Relaxed structures from a DFT study of interstitial Al in RuSi (P213)

They can include metastable forms and reference structures, such as a clean host or a free molecule. Learned potentials proposed many of the starting structures, and made any amorphous part.

A periodic cell (1 Al, 80 Ru and 80 Si atoms, charge +3), relaxed in r2SCAN:
161
Lattice="4.7051 9.4102 9.4102 9.4102 -4.7051 9.4102 4.7051 9.4102 -9.4102" pbc="T T T"
Ru 6.47 8.899 -6.517
Si 5.082 7.532 -5.125
Si 7.471 9.022 -4.301
Si 7.525 13.632 -4.302
Ru 5.171 5.317 -4.1
Ru 5.281 9.98 -4.145
Ru 4.129 7.651 -2.909
Ru 8.822 7.655 -2.895
Ru 8.867 12.31 -2.891
Si 6.571 6.75 -2.729
Si 6.653 11.342 -2.743
Si 4.253 5.11 -1.904
Si 9.009 5.134 -1.896
Si 9.001 9.843 -1.931
Si 9.006 14.516 -1.92
Ru 6.496 4.159 -1.756
Ru 6.484 8.89 -1.762
Ru 11.195 8.851 -1.79
Ru 2.908 1.795 -0.577
Ru 7.599 6.508 -0.556
Ru 12.313 6.482 -0.581
Ru 7.634 11.205 -0.533
Si 5.098 2.766 -0.419
Si 5.105 7.492 -0.402
Si 9.811 7.479 -0.416
Si 9.835 12.176 -0.395
Si 2.757 4.29 0.406
Si 7.471 4.31 0.439
Si 12.168 4.288 0.404
Si 7.468 9.008 0.435
Si 12.169 8.985 0.403
Si 7.485 13.701 0.449
Ru 0.551 0.568 0.54
Ru 9.963 5.267 0.547
Ru 5.255 5.281 0.562
Ru 5.266 9.982 0.585
Ru 9.969 9.965 0.565
Ru 9.995 14.673 0.612
Ru 4.142 2.916 1.781
Ru 8.848 2.919 1.782
Ru 4.126 7.623 1.798
Ru 8.839 7.618 1.787
Ru 13.547 7.597 1.767
Ru 8.875 12.323 1.82
Ru 8.843 17.042 1.788
Si 1.937 1.935 1.929
Si 6.656 1.945 1.93
Si 6.638 6.647 1.944
Si 11.343 6.628 1.93
Si 11.328 11.33 1.927
Si 6.654 11.353 1.947
Si 11.33 16.124 1.935
Si 13.681 5.132 2.744
Si 13.685 9.751 2.713
Si 4.318 0.486 2.755
Si 4.311 5.089 2.751
Si 8.993 5.124 2.76
Si 8.991 9.817 2.769
Si 8.982 14.54 2.794
Ru 6.502 4.141 2.91
Ru 11.194 4.153 2.907
Ru 6.489 8.846 2.917
Ru 11.186 8.821 2.895
Ru 11.22 13.556 3.012
Si 13.345 13.196 3.945
Ru 2.925 1.808 4.147
Ru 7.624 1.796 4.137
Ru 12.302 1.813 4.141
Ru 7.616 6.497 4.142
Ru 12.327 6.493 4.143
Ru 12.37 11.084 4.113
Ru 7.613 11.192 4.148
Ru 12.253 16.014 4.176
Si 5.094 -1.879 4.298
Si 5.14 2.769 4.302
Si 9.821 2.775 4.287
Si 14.537 7.448 4.288
Si 5.167 7.471 4.318
Si 9.814 7.47 4.285
Si 14.9 11.739 4.279
Si 9.797 12.17 4.298
Si 7.472 -0.405 5.108
Si 7.481 4.29 5.115
Si 12.165 4.304 5.115
Si 12.158 8.907 5.127
Si 7.462 8.998 5.121
Si 7.453 13.706 5.124
Ru 9.991 9.975 5.25
Ru 5.274 0.567 5.263
Ru 9.966 0.567 5.267
Ru 5.286 5.248 5.285
Ru 9.964 5.278 5.259
Ru 14.727 9.819 5.343
Ru 5.25 9.976 5.258
Ru 14.624 14.741 5.281
Si 12.024 14.033 5.506
Ru 13.564 12.316 6.39
Ru 8.845 -1.784 6.481
Ru 8.847 2.92 6.491
Ru 4.138 7.608 6.491
Ru 8.847 7.635 6.49
Ru 13.559 7.583 6.519
Ru 8.849 12.324 6.497
Si 6.646 -2.733 6.644
Si 6.647 1.944 6.643
Si 11.345 1.945 6.633
Si 6.65 6.644 6.644
Si 11.343 6.636 6.649
Si 6.637 11.35 6.63
Si 11.362 11.343 6.632
Si 16.075 11.301 6.693
Si 8.99 0.415 7.462
Si 8.991 5.129 7.456
Si 13.701 5.139 7.47
Si 9.004 9.838 7.457
Si 13.709 9.772 7.524
Ru 11.196 -0.561 7.612
Ru 6.497 4.145 7.639
Ru 11.211 4.149 7.591
Ru 6.482 8.852 7.599
Ru 11.214 8.856 7.604
Ru 15.89 13.54 7.595
Ru 15.924 8.823 7.665
Ru 7.614 1.782 8.841
Ru 12.315 1.803 8.845
Ru 7.61 6.518 8.842
Ru 12.345 6.505 8.845
Ru 12.348 11.215 8.815
Ru 17.047 11.195 8.868
Si 9.811 -1.942 8.971
Si 9.824 2.772 8.951
Si 5.131 7.468 9.002
Si 9.819 7.506 8.957
Si 14.542 7.468 9.024
Si 14.538 12.173 8.996
Si 7.492 4.305 9.805
Si 12.202 4.299 9.799
Si 7.444 9.025 9.783
Si 12.19 9.006 9.813
Ru 10.021 5.292 9.857
Ru 10.001 10.004 9.944
Ru 9.963 0.57 9.955
Ru 14.684 9.975 9.982
Ru 8.83 2.901 11.163
Ru 13.551 7.629 11.212
Ru 8.843 7.743 11.166
Si 11.377 1.922 11.31
Si 11.356 6.659 11.319
Si 16.05 11.36 11.349
Al 8.988 5.487 11.915
Si 13.69 5.118 12.187
Si 13.707 9.83 12.181
Ru 11.2 -0.572 12.306
Ru 15.91 8.848 12.331
Ru 11.199 8.861 12.311
Ru 11.152 4.101 12.366
Ru 12.293 6.488 13.544
Ru 12.412 1.75 13.569
Si 14.51 7.47 13.688
Si 12.154 4.315 14.563
Si 13.694 5.115 16.871

A periodic cell (80 Ru and 80 Si atoms), relaxed in r2SCAN:
160
Lattice="4.7051 9.4102 9.4102 9.4102 -4.7051 9.4102 4.7051 9.4102 -9.4102" pbc="T T T"
Ru 6.493 8.845 -6.493
Si 5.118 7.471 -5.118
Si 7.471 8.997 -4.292
Si 7.471 13.702 -4.291
Ru 5.269 5.27 -4.141
Ru 5.269 9.975 -4.141
Ru 4.141 7.622 -2.917
Ru 8.846 7.622 -2.917
Ru 8.846 12.327 -2.917
Si 6.645 6.644 -2.766
Si 6.645 11.349 -2.766
Si 4.292 5.118 -1.939
Si 8.997 5.118 -1.94
Si 8.997 9.823 -1.939
Si 8.997 14.528 -1.939
Ru 6.493 4.14 -1.788
Ru 6.493 8.845 -1.788
Ru 11.198 8.846 -1.788
Ru 2.917 1.788 -0.564
Ru 7.622 6.493 -0.564
Ru 12.327 6.493 -0.564
Ru 7.622 11.198 -0.564
Si 5.118 2.766 -0.413
Si 5.118 7.471 -0.413
Si 9.823 7.471 -0.414
Si 9.823 12.176 -0.413
Si 2.766 4.292 0.414
Si 7.471 4.292 0.413
Si 12.176 4.292 0.413
Si 7.471 8.997 0.413
Si 12.176 8.997 0.414
Si 7.471 13.702 0.414
Ru 0.564 0.565 0.564
Ru 5.269 5.27 0.564
Ru 9.974 5.27 0.564
Ru 5.269 9.975 0.564
Ru 9.974 9.975 0.564
Ru 9.974 14.68 0.564
Ru 4.141 2.917 1.788
Ru 8.846 2.917 1.788
Ru 4.141 7.622 1.788
Ru 8.846 7.622 1.788
Ru 13.551 7.622 1.789
Ru 8.846 12.327 1.788
Ru 8.846 17.032 1.788
Si 1.94 1.939 1.939
Si 6.645 1.939 1.939
Si 6.645 6.644 1.939
Si 11.35 6.644 1.939
Si 6.645 11.349 1.939
Si 11.35 11.349 1.939
Si 11.35 16.054 1.939
Si 4.292 0.413 2.766
Si 4.292 5.118 2.766
Si 8.997 5.118 2.766
Si 13.702 5.118 2.766
Si 8.997 9.823 2.766
Si 13.702 9.823 2.766
Si 8.997 14.528 2.766
Ru 6.493 4.14 2.917
Ru 11.198 4.141 2.917
Ru 6.493 8.845 2.917
Ru 11.198 8.846 2.917
Ru 11.198 13.55 2.917
Ru 2.917 1.788 4.141
Ru 7.622 1.788 4.141
Ru 12.327 1.788 4.141
Ru 7.622 6.493 4.141
Ru 12.327 6.493 4.141
Ru 7.622 11.198 4.141
Ru 12.327 11.198 4.141
Ru 12.327 15.903 4.141
Si 5.118 2.766 4.292
Si 9.823 2.766 4.291
Si 5.118 7.471 4.292
Si 9.823 7.471 4.292
Si 14.528 7.471 4.292
Si 9.823 12.176 4.292
Si 14.528 12.176 4.291
Si 7.471 -0.413 5.119
Si 7.471 4.292 5.118
Si 12.176 4.292 5.119
Si 7.471 8.997 5.119
Si 12.176 8.997 5.119
Si 7.471 13.702 5.119
Si 12.176 13.702 5.118
Ru 5.269 0.565 5.269
Ru 9.974 0.565 5.269
Ru 5.269 5.27 5.269
Ru 9.974 5.27 5.269
Ru 5.269 9.975 5.269
Ru 9.974 9.975 5.269
Ru 14.679 9.975 5.269
Ru 14.679 14.68 5.269
Ru 8.846 -1.788 6.494
Ru 8.846 2.917 6.493
Ru 4.141 7.622 6.493
Ru 8.846 7.622 6.493
Ru 13.551 7.622 6.494
Ru 8.846 12.327 6.494
Ru 13.551 12.327 6.493
Si 6.645 -2.766 6.644
Si 6.645 1.939 6.644
Si 11.35 1.939 6.644
Si 6.645 6.644 6.644
Si 11.35 6.645 6.644
Si 6.645 11.349 6.644
Si 11.35 11.349 6.644
Si 16.055 11.349 6.644
Si 8.997 0.413 7.471
Si 8.997 5.118 7.471
Si 13.702 5.118 7.471
Si 8.997 9.823 7.471
Si 13.702 9.823 7.471
Ru 11.198 -0.565 7.622
Ru 6.493 4.14 7.622
Ru 11.198 4.141 7.622
Ru 6.493 8.845 7.622
Ru 11.198 8.846 7.622
Ru 15.903 8.846 7.622
Ru 15.903 13.551 7.622
Ru 7.622 1.788 8.846
Ru 12.328 1.788 8.846
Ru 7.622 6.493 8.846
Ru 12.327 6.493 8.846
Ru 12.327 11.198 8.846
Ru 17.032 11.198 8.846
Si 9.823 -1.939 8.997
Si 9.823 2.766 8.996
Si 5.118 7.471 8.997
Si 9.823 7.471 8.997
Si 14.528 7.471 8.997
Si 14.528 12.176 8.996
Si 7.471 4.292 9.823
Si 12.176 4.292 9.824
Si 7.471 8.997 9.824
Si 12.176 8.997 9.824
Ru 9.974 0.565 9.974
Ru 9.974 5.27 9.974
Ru 9.974 9.975 9.974
Ru 14.679 9.975 9.974
Ru 8.846 2.917 11.198
Ru 8.846 7.622 11.198
Ru 13.551 7.622 11.199
Si 11.35 1.939 11.349
Si 11.35 6.644 11.349
Si 16.055 11.349 11.349
Si 8.997 5.118 12.176
Si 13.702 5.118 12.176
Si 13.702 9.823 12.176
Ru 11.198 -0.565 12.327
Ru 11.198 4.141 12.327
Ru 11.198 8.846 12.327
Ru 15.903 8.845 12.327
Ru 12.327 1.788 13.551
Ru 12.327 6.493 13.551
Si 9.823 7.471 13.702
Si 14.528 7.471 13.702
Si 12.176 4.292 14.529
Si 13.702 5.118 16.881

A periodic cell (1 Al, 80 Ru and 80 Si atoms, charge +1), relaxed in r2SCAN:
161
Lattice="4.7051 9.4102 9.4102 9.4102 -4.7051 9.4102 4.7051 9.4102 -9.4102" pbc="T T T"
Ru 6.51 8.812 -6.475
Si 5.112 7.468 -5.121
Si 7.465 8.974 -4.24
Si 7.48 13.709 -4.236
Ru 5.266 5.28 -4.145
Ru 5.266 10.003 -4.15
Ru 4.146 7.664 -2.956
Ru 8.862 7.625 -2.907
Ru 8.877 12.339 -2.865
Si 6.642 6.659 -2.768
Si 6.651 11.355 -2.743
Si 4.279 5.145 -1.961
Si 8.977 5.112 -1.94
Si 9.01 9.837 -1.92
Si 9.009 14.546 -1.924
Ru 6.486 4.162 -1.787
Ru 6.508 8.874 -1.796
Ru 11.205 8.867 -1.762
Ru 3.024 1.685 -0.667
Ru 12.177 6.418 -0.598
Ru 7.617 6.517 -0.571
Ru 7.621 11.214 -0.546
Si 5.136 2.752 -0.422
Si 5.164 7.548 -0.385
Si 9.809 7.475 -0.418
Si 9.827 12.202 -0.402
Si 12.126 4.243 0.409
Si 7.493 4.293 0.4
Si 7.476 9.017 0.422
Si 7.467 13.708 0.421
Ru 0.587 0.649 0.527
Si 3.066 4.756 0.474
Si 12.139 9.056 0.451
Ru 9.925 5.243 0.565
Ru 5.319 5.303 0.557
Ru 5.272 9.986 0.569
Ru 9.963 10.001 0.571
Ru 9.973 14.695 0.569
Al 1.651 3.075 0.697
Ru 4.063 2.899 1.766
Ru 8.832 2.912 1.797
Ru 4.146 7.639 1.827
Ru 8.85 7.632 1.786
Ru 13.5 7.629 1.756
Ru 8.844 12.343 1.798
Ru 8.848 17.054 1.783
Si 6.633 1.945 1.95
Si 11.293 6.641 1.938
Si 6.644 11.363 1.948
Si 11.345 11.372 1.944
Si 11.366 16.034 1.942
Si 6.651 6.68 1.952
Si 1.869 1.652 2.37
Si 13.665 5.121 2.734
Si 4.323 0.422 2.788
Si 4.301 5.105 2.806
Si 8.979 5.113 2.772
Si 8.987 9.837 2.771
Si 13.691 9.836 2.77
Si 8.995 14.54 2.77
Ru 6.479 4.147 2.918
Ru 11.189 4.146 2.905
Ru 6.505 8.866 2.927
Ru 11.193 8.863 2.912
Ru 11.199 13.566 2.92
Ru 12.326 1.802 4.136
Ru 7.613 6.5 4.139
Ru 12.315 6.513 4.123
Ru 7.615 11.212 4.149
Ru 12.323 11.206 4.138
Ru 7.623 1.803 4.152
Ru 12.331 15.906 4.156
Ru 2.997 1.768 4.285
Si 5.173 2.776 4.341
Si 9.824 2.773 4.291
Si 5.112 7.48 4.29
Si 9.815 7.478 4.279
Si 14.486 7.511 4.331
Si 9.819 12.188 4.282
Si 14.522 12.184 4.299
Si 7.476 -0.395 5.112
Si 7.474 4.3 5.119
Si 12.177 4.319 5.099
Si 7.461 9.003 5.124
Si 12.173 9.006 5.119
Si 7.471 13.716 5.132
Si 12.169 13.707 5.125
Ru 9.969 5.279 5.248
Ru 9.976 9.982 5.25
Ru 5.306 0.574 5.301
Ru 9.984 0.579 5.286
Ru 5.269 5.273 5.276
Ru 5.256 9.982 5.275
Ru 14.665 9.976 5.272
Ru 14.664 14.673 5.269
Ru 8.807 -1.802 6.456
Ru 8.856 2.937 6.496
Ru 4.135 7.618 6.492
Ru 8.844 7.612 6.483
Ru 13.544 7.629 6.506
Ru 8.86 12.341 6.477
Ru 13.534 12.321 6.49
Si 6.585 -2.745 6.609
Si 11.358 1.994 6.601
Si 6.644 6.641 6.649
Si 11.345 6.647 6.643
Si 6.66 11.349 6.632
Si 16.051 11.336 6.646
Si 11.338 11.363 6.641
Si 6.665 1.951 6.667
Si 9.045 9.777 7.418
Si 9.036 0.454 7.47
Si 8.991 5.145 7.459
Si 13.706 5.144 7.46
Si 13.695 9.831 7.475
Ru 6.509 4.16 7.632
Ru 11.197 4.206 7.586
Ru 6.482 8.833 7.612
Ru 11.211 8.845 7.623
Ru 15.903 8.854 7.626
Ru 15.867 13.512 7.617
Ru 11.257 -0.584 7.716
Si 9.382 -1.856 8.692
Ru 12.377 1.982 8.783
Ru 12.315 11.205 8.849
Ru 7.645 1.814 8.861
Ru 7.63 6.51 8.856
Ru 12.337 6.51 8.855
Ru 17.029 11.198 8.854
Si 9.832 2.838 8.994
Si 5.114 7.485 8.997
Si 9.834 7.482 9.009
Si 14.532 7.483 9.007
Si 14.509 12.165 9
Si 7.475 4.311 9.831
Si 12.19 4.318 9.823
Si 7.486 8.984 9.805
Si 12.186 9.002 9.829
Ru 10.001 0.632 9.988
Ru 9.98 5.283 9.974
Ru 9.991 9.969 9.988
Ru 14.676 9.977 9.978
Ru 8.844 2.939 11.209
Ru 8.849 7.628 11.217
Ru 13.554 7.629 11.205
Si 11.35 6.657 11.349
Si 16.053 11.352 11.348
Si 11.33 1.994 11.387
Si 9 5.134 12.183
Si 13.704 5.127 12.187
Si 13.7 9.833 12.184
Ru 11.195 4.154 12.338
Ru 11.208 8.856 12.334
Ru 15.898 8.859 12.339
Ru 11.191 -0.585 12.375
Ru 12.31 6.495 13.54
Ru 12.315 1.778 13.566
Si 9.829 7.475 13.705
Si 14.522 7.466 13.681
Si 12.167 4.297 14.536
Si 13.682 5.092 16.884

A periodic cell (1 Al, 80 Ru and 80 Si atoms, charge +2, atomic moments summing to 1 μB), relaxed in r2SCAN:
161
Lattice="4.7051 9.4102 9.4102 9.4102 -4.7051 9.4102 4.7051 9.4102 -9.4102" pbc="T T T"
Ru 6.469 8.897 -6.52
Si 5.08 7.532 -5.127
Si 7.47 9.018 -4.302
Si 7.531 13.62 -4.317
Ru 5.167 5.318 -4.109
Ru 5.282 9.976 -4.148
Ru 4.126 7.649 -2.911
Ru 8.82 7.658 -2.893
Ru 8.868 12.306 -2.893
Si 6.569 6.743 -2.728
Si 6.653 11.339 -2.743
Si 4.245 5.113 -1.909
Si 9.003 5.133 -1.902
Si 9.001 9.843 -1.932
Si 9.004 14.514 -1.924
Ru 6.468 4.176 -1.763
Ru 6.481 8.886 -1.761
Ru 11.195 8.851 -1.79
Ru 2.908 1.795 -0.581
Ru 7.599 6.507 -0.556
Ru 12.314 6.482 -0.583
Ru 7.635 11.2 -0.532
Si 5.106 2.762 -0.423
Si 5.102 7.49 -0.398
Si 9.809 7.478 -0.418
Si 9.835 12.175 -0.396
Si 2.758 4.289 0.408
Si 7.459 4.304 0.429
Si 12.166 4.287 0.4
Si 7.466 9.004 0.434
Si 12.169 8.985 0.403
Si 7.488 13.702 0.449
Ru 0.552 0.566 0.537
Ru 9.962 5.266 0.543
Ru 5.249 5.281 0.572
Ru 5.265 9.98 0.585
Ru 9.971 9.963 0.565
Ru 9.994 14.675 0.607
Ru 4.153 2.907 1.774
Ru 8.846 2.919 1.774
Ru 4.121 7.627 1.801
Ru 8.838 7.617 1.786
Ru 13.545 7.595 1.764
Ru 8.877 12.323 1.821
Ru 8.842 17.042 1.785
Si 1.944 1.93 1.921
Si 6.655 1.942 1.92
Si 6.636 6.646 1.942
Si 11.342 6.625 1.928
Si 11.326 11.332 1.929
Si 6.655 11.351 1.947
Si 11.329 16.119 1.938
Si 4.316 0.482 2.748
Si 13.682 5.132 2.74
Si 13.692 9.745 2.718
Si 4.306 5.082 2.751
Si 8.99 5.122 2.755
Si 8.992 9.814 2.77
Si 8.985 14.541 2.793
Ru 6.502 4.14 2.91
Ru 11.192 4.154 2.903
Ru 6.489 8.844 2.916
Ru 11.185 8.815 2.895
Ru 11.224 13.565 3.01
Si 13.353 13.188 3.951
Ru 2.926 1.802 4.144
Ru 7.625 1.794 4.132
Ru 12.299 1.815 4.136
Ru 7.615 6.496 4.141
Ru 12.33 6.491 4.142
Ru 12.365 11.077 4.102
Ru 7.615 11.19 4.147
Ru 12.25 16.014 4.181
Si 5.091 -1.877 4.296
Si 5.141 2.764 4.297
Si 9.819 2.775 4.283
Si 14.543 7.448 4.289
Si 5.163 7.471 4.316
Si 9.814 7.469 4.285
Si 14.897 11.719 4.303
Si 9.801 12.17 4.294
Si 7.473 -0.407 5.104
Si 7.48 4.29 5.112
Si 12.164 4.303 5.112
Si 12.167 8.907 5.125
Si 7.463 8.997 5.119
Si 7.454 13.707 5.121
Ru 5.276 0.564 5.26
Ru 9.966 0.567 5.265
Ru 5.286 5.247 5.283
Ru 9.963 5.276 5.257
Ru 14.744 9.776 5.339
Ru 5.25 9.975 5.256
Ru 9.996 9.977 5.251
Ru 14.629 14.754 5.282
Si 12.019 14.024 5.507
Ru 13.588 12.337 6.367
Ru 8.846 -1.784 6.479
Ru 8.845 2.919 6.488
Ru 4.137 7.606 6.491
Ru 8.848 7.635 6.488
Ru 13.557 7.572 6.525
Ru 8.845 12.325 6.491
Si 6.648 -2.732 6.644
Si 6.646 1.943 6.641
Si 11.342 1.946 6.632
Si 6.65 6.643 6.641
Si 11.342 6.633 6.65
Si 6.638 11.349 6.628
Si 11.378 11.358 6.624
Si 16.066 11.299 6.683
Si 8.99 0.414 7.461
Si 8.99 5.128 7.455
Si 13.699 5.137 7.469
Si 9.009 9.839 7.455
Si 13.716 9.772 7.516
Ru 11.196 -0.561 7.611
Ru 6.497 4.144 7.637
Ru 11.208 4.15 7.589
Ru 6.484 8.851 7.596
Ru 11.217 8.853 7.601
Ru 15.893 13.543 7.592
Ru 15.924 8.817 7.671
Ru 7.613 1.782 8.838
Ru 12.311 1.803 8.845
Ru 7.61 6.516 8.839
Ru 12.342 6.501 8.847
Ru 12.355 11.206 8.81
Ru 17.044 11.195 8.862
Si 9.813 -1.944 8.97
Si 9.823 2.771 8.952
Si 5.129 7.467 8.996
Si 9.82 7.504 8.957
Si 14.539 7.465 9.023
Si 14.537 12.17 8.986
Si 7.49 4.304 9.806
Si 12.198 4.295 9.8
Si 7.448 9.024 9.78
Si 12.19 9.007 9.81
Ru 10.018 5.289 9.859
Ru 9.994 9.995 9.939
Ru 9.96 0.568 9.951
Ru 14.69 9.973 9.982
Ru 8.827 2.898 11.161
Ru 13.551 7.629 11.21
Ru 8.84 7.735 11.167
Si 11.373 1.917 11.315
Si 11.353 6.656 11.319
Si 16.049 11.362 11.344
Al 8.98 5.479 11.917
Si 13.689 5.117 12.186
Si 13.708 9.829 12.178
Ru 11.205 -0.583 12.283
Ru 15.911 8.846 12.331
Ru 11.199 8.86 12.306
Ru 11.141 4.094 12.373
Ru 12.294 6.488 13.541
Ru 12.412 1.746 13.568
Si 14.511 7.468 13.685
Si 12.152 4.314 14.562
Si 13.694 5.113 16.869

A periodic cell (1 Al, 36 Ru and 36 Si atoms, charge +1), relaxed in r2SCAN:
73
Lattice="0 -4.7051 -9.4102 -9.4102 0 4.7051 -4.7051 9.4102 0" pbc="T T T"
Ru -5.262 2.917 -7.643
Si -2.729 -2.708 -7.51
Si -5.101 -4.23 -6.658
Si -5.087 0.417 -6.661
Si -5.13 5.162 -6.674
Ru -7.594 -0.51 -6.491
Ru -2.881 -0.486 -6.548
Ru -7.608 4.119 -6.463
Si -9.431 2.819 -5.506
Ru -1.738 -2.734 -5.331
Ru -11.355 1.758 -5.303
Ru -6.39 1.794 -5.25
Ru -6.471 -2.855 -5.249
Si -8.984 -1.901 -5.146
Si -4.246 -1.863 -5.124
Si -4.221 2.777 -5.099
Si -11.376 -0.407 -4.29
Si -6.606 -0.405 -4.31
Si -1.87 -0.38 -4.329
Si -11.392 4.378 -4.276
Al -6.269 4.587 -4.325
Ru -8.803 0.727 -4.192
Ru -4.023 5.303 -4.151
Ru -8.849 -4.099 -4.148
Ru -4.069 0.558 -4.14
Ru -8.854 5.328 -4.145
Si -7.953 3.138 -3.977
Ru -9.945 -1.718 -2.98
Ru -10.072 2.962 -2.96
Ru -5.239 -1.756 -2.909
Ru -5.172 2.88 -2.869
Ru -5.231 7.624 -2.89
Si -7.46 -2.727 -2.787
Si -12.252 1.968 -2.776
Si -2.744 1.957 -2.769
Si -7.441 6.682 -2.81
Si -7.178 1.614 -2.592
Si -9.805 0.472 -1.988
Si -5.007 0.409 -1.887
Si -9.818 5.14 -1.933
Si -5.073 5.121 -1.937
Ru -2.853 -0.556 -1.78
Ru -7.57 -0.535 -1.791
Ru -7.594 4.083 -1.834
Ru -2.885 4.144 -1.778
Ru -12.334 4.189 -1.798
Ru -11.178 1.843 -0.589
Ru -1.772 1.8 -0.575
Ru -11.181 6.513 -0.61
Ru -6.508 6.477 -0.591
Ru -6.431 1.787 -0.464
Si -8.959 7.45 -0.46
Si -8.957 -1.883 -0.406
Si -8.983 2.796 -0.405
Si -4.237 2.782 -0.383
Si -4.311 7.49 -0.448
Si -6.665 -0.389 0.431
Si -11.276 4.31 0.377
Si -6.623 4.28 0.404
Si -6.623 9.01 0.423
Ru -8.846 0.597 0.546
Ru -4.186 5.258 0.539
Ru -4.097 0.575 0.583
Ru -8.824 5.252 0.551
Ru -9.993 7.624 1.699
Ru -9.952 2.917 1.793
Ru -5.246 2.925 1.817
Si -7.431 6.629 1.941
Si -12.211 6.726 1.916
Si -7.465 1.969 1.955
Si -9.804 0.43 2.759
Si -9.834 5.107 2.762
Ru -12.295 8.933 2.917

A periodic cell (1 Al, 36 Ru and 36 Si atoms, charge +1), relaxed in r2SCAN:
73
Lattice="0 -4.7051 -9.4102 -9.4102 0 4.7051 -4.7051 9.4102 0" pbc="T T T"
Si -2.47 -2.703 -7.82
Ru -5.323 2.877 -7.591
Si -5.164 0.422 -6.646
Si -5.126 5.057 -6.628
Ru -7.642 -0.553 -6.474
Ru -2.963 -0.629 -6.49
Ru -7.675 4.081 -6.475
Al -3.954 -3.142 -6.254
Ru -6.469 -2.913 -5.284
Ru -1.748 -2.948 -5.306
Ru -11.24 1.796 -5.243
Ru -6.516 1.779 -5.233
Si -8.941 -1.987 -5.139
Si -9.035 2.758 -5.089
Si -4.34 2.783 -5.094
Si -4.434 -1.589 -4.777
Si -11.344 -0.376 -4.293
Si -1.953 -0.428 -4.298
Si -11.388 4.279 -4.287
Si -6.672 4.276 -4.274
Si -6.719 -0.395 -4.235
Ru -8.869 -4.2 -4.13
Ru -8.879 0.592 -4.132
Ru -4.172 0.604 -4.088
Ru -4.182 5.216 -4.136
Ru -8.868 5.303 -4.057
Ru -9.874 -1.751 -2.956
Ru -10.009 2.914 -2.899
Ru -5.304 2.904 -2.874
Ru -5.316 7.56 -2.933
Ru -5.359 -1.767 -2.761
Si -12.206 1.92 -2.759
Si -2.762 1.957 -2.762
Si -7.538 -2.784 -2.747
Si -7.501 1.939 -2.749
Si -7.486 6.628 -2.723
Si -9.849 0.436 -1.933
Si -9.866 5.087 -1.879
Si -5.144 5.103 -1.917
Ru -2.905 -0.564 -1.758
Ru -7.651 -0.543 -1.774
Si -5.114 0.437 -1.842
Ru -12.353 4.109 -1.781
Ru -7.64 4.131 -1.783
Ru -2.925 4.14 -1.776
Ru -11.241 1.767 -0.553
Ru -1.752 1.798 -0.593
Ru -6.548 1.778 -0.54
Ru -11.278 6.452 -0.546
Ru -6.514 6.488 -0.544
Si -8.985 -1.962 -0.401
Si -9.026 2.742 -0.422
Si -4.351 2.79 -0.417
Si -9.033 7.432 -0.434
Si -4.324 7.455 -0.367
Si -6.704 -0.465 0.394
Si -11.385 4.251 0.42
Si -6.694 4.312 0.389
Si -6.677 8.975 0.425
Ru -8.875 5.233 0.544
Ru -8.894 0.532 0.561
Ru -4.197 0.585 0.627
Ru -4.163 5.253 0.578
Ru -5.371 2.963 1.74
Ru -10.043 7.466 1.743
Ru -9.978 2.89 1.776
Si -7.541 1.957 1.92
Si -12.247 6.571 1.956
Si -7.519 6.591 1.958
Si -5.515 0.096 2.639
Si -9.878 0.358 2.745
Si -9.859 5.096 2.77
Ru -12.407 8.799 2.881

A periodic cell (1 Al, 36 Ru and 36 Si atoms, charge +2, atomic moments summing to 1 μB), relaxed in r2SCAN:
73
Lattice="0 -4.7051 -9.4102 -9.4102 0 4.7051 -4.7051 9.4102 0" pbc="T T T"
Ru -5.234 2.9 -7.638
Si -2.804 -2.808 -7.472
Si -5.05 -4.355 -6.695
Si -5.137 0.377 -6.65
Si -5.117 5.092 -6.669
Ru -2.914 -0.574 -6.482
Ru -7.567 4.146 -6.524
Ru -7.583 -0.598 -6.426
Ru -6.339 -3.032 -5.345
Ru -1.757 -2.929 -5.269
Ru -6.438 1.885 -5.292
Ru -11.18 1.833 -5.239
Si -4.231 -1.997 -5.102
Si -8.96 2.815 -5.096
Si -4.253 2.771 -5.076
Si -1.908 -0.452 -4.285
Si -11.298 4.257 -4.312
Si -6.57 4.274 -4.294
Al -7.968 -1.769 -4.218
Si -6.403 -0.119 -4.226
Ru -4.114 0.525 -4.151
Ru -8.77 -4.151 -4.14
Si -11.425 -0.25 -4.094
Ru -8.857 0.602 -4.135
Ru -8.774 5.215 -4.129
Ru -4.116 5.236 -4.1
Ru -5.293 -1.869 -2.923
Ru -10.049 -1.822 -2.948
Ru -9.956 2.903 -2.88
Ru -5.218 2.871 -2.86
Ru -5.245 7.586 -2.903
Si -12.182 1.944 -2.751
Si -7.451 1.948 -2.753
Si -2.78 1.912 -2.785
Si -7.435 6.594 -2.768
Si -7.409 -3.053 -2.463
Si -5.105 0.339 -1.912
Si -9.81 0.377 -1.909
Si -9.752 5.092 -1.912
Si -5.06 5.076 -1.899
Ru -7.609 -0.641 -1.823
Ru -2.924 -0.641 -1.816
Ru -12.29 4.108 -1.752
Ru -7.562 4.116 -1.774
Ru -2.782 4.137 -1.718
Ru -1.865 1.625 -0.606
Ru -11.198 1.748 -0.563
Ru -6.493 1.731 -0.566
Ru -6.466 6.467 -0.566
Si -8.964 2.713 -0.455
Si -8.984 -1.962 -0.382
Si -4.284 2.722 -0.438
Ru -11.136 6.438 -0.447
Si -8.949 7.428 -0.406
Si -4.274 7.483 -0.42
Si -6.633 -0.46 0.411
Si -6.6 4.254 0.417
Si -6.644 8.905 0.402
Ru -8.829 0.522 0.549
Ru -4.149 0.504 0.527
Si -11.34 4.242 0.451
Ru -8.772 5.238 0.568
Ru -4.161 5.266 0.571
Ru -9.958 2.857 1.727
Ru -5.249 2.869 1.764
Ru -9.929 7.587 1.805
Si -7.414 6.639 1.916
Si -7.465 1.912 1.963
Si -12.163 6.63 1.963
Si -9.774 5.279 2.674
Si -9.776 0.372 2.776
Ru -12.29 8.829 2.894
Si -9.831 3.316 3.973
